MoCoGe (P-62m)

MoCoGe was modelled from TiCoGe (P-62m) by replacing Ti by Mo.

How was it computed?
We optimised the atoms and lattice with plane-wave PBEsol in VASP, keeping the symmetry. We then ran LDA (GPAW) on the result. For comparison we relaxed it with the machine-learned potential PET-OMat-S.

Computing times, on virtual CPUs of a shared server
Method | k-points | One run
PBEsol (VASP) | 7×7×9 | not given
LDA (GPAW) | 7×7×9 | 3.6 min on 6 CPUs
PET-OMat-S | n/a | under 1 s on 1 CPU
One run is the wall time to compute the 9-atom cell from scratch, at fixed geometry with those k-points, plus any analysis of its bands, orbitals and charges, which differs between methods.

The density of states is a broadened average over interpolated bands, and can be 20% or more from the value at the Fermi level itself. The spins were started parallel, and another order may lie lower.

Where are the atoms?
The crystal is hexagonal (P-62m). Its primitive cell in extended XYZ format, in Å:
9
Lattice="6.0039 0 0 -3.002 5.1995 0 0 0 3.7864" pbc="T T T"
Mo 3.45 0 1.893
Mo 1.277 2.212 1.893
Mo -1.725 2.988 1.893
Co 1.452 0 0
Co 2.276 3.942 0
Co -0.726 1.257 0
Ge 0 3.466 0
Ge 3.002 1.733 0
Ge 0 0 1.893

What does the calculation predict?
Property | PBEsol | PET-OMat-S | LDA
Formation energy (eV/atom) | −0.172 | −0.110 | n/a
Spin moment per atom (μB) | 0.37 | n/a | 0.17
Volume per atom (Å³) | 13.13 | 13.53 | n/a
Bulk modulus (GPa) | n/a | 204 | n/a
Density of states at E_F (states/eV per atom) | 1.07 | n/a | 1.38

It has no band gap in PBEsol, and the states at the Fermi level are mainly Mo d and Co d.

What is known of its stability?
At 0 K, PET-OMat-S finds no imaginary vibration in a supercell of 72 atoms.